La4Sn3PbO4 (I4mm)

La4Sn3PbO4 was modelled from LaSnO (P4/nmm) by replacing 25% of the Sn by Pb in an ordered pattern.

Structure relaxed by r2SCAN in our DFT code. Relaxed separately: the hybrid HISS (our DFT code), PBEsol (our DFT code) and the machine-learned potential SevenNet-0.

Computing times, on virtual CPUs of a shared AMD EPYC server
Method | k-points | One run
r2SCAN (our DFT code) | 5×5×5 | 76 s on 1 CPU
PBEsol (our DFT code) | 5×5×5 | 45 s on 1 CPU
TM (VASP) | 5×5×5 | not given
HISS (our DFT code) | 5×5×5 | 83 s on 6 CPUs
SevenNet-0 | n/a | under 1 s on 1 CPU
One run is the wall time to compute the 12-atom cell from scratch, at fixed geometry with those k-points, plus any analysis of its bands, orbitals and charges, which differs between methods.

r2SCAN: This metal's shear constants change too much with the k-mesh or smearing to give. HISS tends to make a metal's bands too wide and its moments too large, so a GGA is often nearer to measurement. HISS is a doubly range-separated hybrid on PBE, with exact exchange only at middle range. The density of states is a broadened average over interpolated bands, and can be 20% or more from the value at the Fermi level itself.

The crystal is tetragonal (I4mm). Its primitive cell in extended XYZ format, in Å:
12
Lattice="-4.1086 4.1086 0 -4.1086 -4.1086 0 4.1086 0 8.4165" pbc="T T T"
O 4.107 0 8.414
O 0.001 0 8.414
O 2.054 -2.053 8.414
O 2.054 2.053 8.414
Pb 2.054 0 4.839
Sn -2.054 0 4.798
Sn -4.109 -2.054 3.594
Sn -4.109 2.054 3.594
La -6.163 0 1.199
La -2.054 0 1.206
La 0 2.054 7.223
La 0 -2.054 7.223

Formation energy (eV/atom): r2SCAN gives −2.362, PBEsol gives −2.226, SevenNet-0 gives −2.214
Volume per atom (Å³): r2SCAN gives 23.68, HISS gives 23.47, PBEsol gives 22.88, SevenNet-0 gives 23.99
Bulk modulus (GPa): r2SCAN gives 64, PBEsol gives 65, SevenNet-0 gives 52
Density of states within 0.4 eV of E_F (states/eV per atom): r2SCAN gives 0.24, HISS gives 0.18, PBEsol gives 0.27

It has no band gap in r2SCAN. It has none in HISS either. With 7×7×7 k-points in place of 5×5×5, r2SCAN gives a density of states within 0.4 eV of E_F of 0.26 states/eV per atom.

At 0 K, PBEsol finds no imaginary vibration at the zone centre.